Magnetic moments of TiNiAs (Pnma)

The starting structure is Materials Project mp-1102086.

Method
VASP relaxed the atoms and the lattice in PBE, with PBE PAW potentials (Ti_pv, Ni_pv, As), a 520 eV cutoff, Gaussian smearing of 0.1 eV and 4×7×4 k-points along the computed cell's own vectors. The spins are collinear and spin–orbit coupling is left out, so no moment has an orbital part. An atom's moment is the part within a sphere round it, so the atoms' moments needn't add up to the cell's.

Computing times, on virtual CPUs of a shared Intel Xeon server
Method | k-points | Work | Runs | Total CPU time
PBE (VASP) | 4×7×4 | 1 cell of 12 atoms, relaxed | 5 | 2.7 h
A total includes any relaxation, mostly from another method's geometry, and further runs for band edges, spin states, other properties or references, whose cells and meshes can differ.

The PBE formation energy is against the pure elements, each relaxed by the same method, and has no fitted corrections. In a test on known compounds, such values lay typically 0.05 eV per atom from measured enthalpies, and over 0.18 in one case of ten. It doesn't show whether the crystal is stable against other compounds.

Structure
The crystal is orthorhombic, Pnma (No. 62), with a = 6.239 Å, b = 3.730 Å, c = 7.156 Å. These and the sites are of the conventional cell, and the computed one has 12 atoms.

Element | Site | Position | Spin moment in PBE (μB)
Ti | 4c | 0.0259, 1/4, 0.3221 | 0.00
Ni | 4c | 0.1480, 1/4, 0.9366 | 0.00
As | 4c | 0.2338, 3/4, 0.1221 | 0.00

Results
Net spin moment of the 12-atom cell: PBE gives 0.00 μB
Formation energy: PBE gives −0.770 eV/atom
Volume: PBE gives 13.87 Å³ per atom

In PBE the state given has no atom with a moment of 0.1 μB or more, and no gap or one of under 0.1 eV. Its spins started with sizes of 1.5 μB on Ni. The crystal was first relaxed from a start with parallel spins, and two other patterns of signs were then tried at that geometry. Both ended with much the same moments as the first. An order that wasn't tried may lie lower. The relaxation kept the symmetry of the atoms and their starting spins. Any distortions of under 0.02 Å were then averaged out.